Crystal record: PtMgO2 (R-3m)

PtMgO2 was modelled from PtCoO2 (R-3m) by replacing Co by Mg.

How was it computed?
We optimised the atoms and lattice with plane-wave PBEsol in VASP, keeping the symmetry. For comparison we relaxed it with the machine-learned potential SevenNet-l3i5 and PW91 (GPAW).

Computing times, on virtual CPUs of a shared server
Method | k-points | One run
PBEsol (VASP) | 14×14×14 | not given
PW91 (GPAW) | 14×14×14 | 3.4 min on 8 CPUs
r2SCAN+rVV10 (VASP) | 14×14×14 | not given
SevenNet-l3i5 | n/a | under 1 s on 1 CPU
One run is the wall time to compute the 4-atom cell from scratch, at fixed geometry with those k-points, plus any analysis of its bands, orbitals and charges, which differs between methods.

The density of states is a broadened average over interpolated bands, and can be 20% or more from the value at the Fermi level itself. The Fermi velocity is from interpolated bands, which at times puts it 10 to 20% too low.

Where are the atoms?
data_PtMgO2
_symmetry_space_group_name_H-M 'R-3m'
_symmetry_Int_Tables_number 166
_cell_length_a 2.911
_cell_length_b 2.911
_cell_length_c 18.279
_cell_angle_alpha 90
_cell_angle_beta 90
_cell_angle_gamma 120
loop_
_atom_site_label
_atom_site_fract_x
_atom_site_fract_y
_atom_site_fract_z
O1 0 0 0.1051
Mg1 0 0 0.5
Pt1 0 0 0

What does the calculation predict?
Property | Method and value
Formation energy (eV/atom) | PBEsol gives −1.504, PW91 gives −1.478
Volume per atom (Å³) | PBEsol gives 11.18, SevenNet-l3i5 gives 11.79, PW91 gives 11.65
Bulk modulus (GPa) | SevenNet-l3i5 gives 136
Density of states at E_F (states/eV per atom) | PBEsol gives 0.77, PW91 gives 0.83
Mean Fermi velocity (10⁵ m/s) | PBEsol gives 2.5, PW91 gives 2.4

It has no band gap in PBEsol, and the states at the Fermi level are mainly Pt d and O p. With 18×18×18 k-points in place of 14×14×14, PBEsol gives a density of states at E_F of 0.85 states/eV per atom and a mean Fermi velocity of 2.7 × 10⁵ m/s.

What is known of its stability?
At 0 K, SevenNet-l3i5 finds no imaginary vibration in a supercell of 16 atoms.